Relaxed structures: Hf2Nb

In Hf2Nb at 1 GPa, every Nb atom was replaced by V or Zr. Each began in the structure of Hf2Nb, and the atoms and the lattice relaxed at 1 GPa within its symmetry.

Hf2V (P-3m1), at 1 GPa, relaxed in PBE (GPAW):
{"group": "P-3m1", "cell": {"a": 3.142, "c": 13.797}, "sites": [["Hf", "2d", "1/3", "2/3", 0.409], ["Hf", "2d", "1/3", "2/3", 0.7805], ["V", "2d", "1/3", "2/3", 0.0605]]}

Hf2Zr (P-3m1), at 1 GPa, relaxed in PBE (GPAW):
{"group": "P-3m1", "cell": {"a": 3.203, "c": 15.262}, "sites": [["Hf", "2d", "1/3", "2/3", 0.4172], ["Hf", "2d", "1/3", "2/3", 0.7478], ["Zr", "2d", "1/3", "2/3", 0.0852]]}
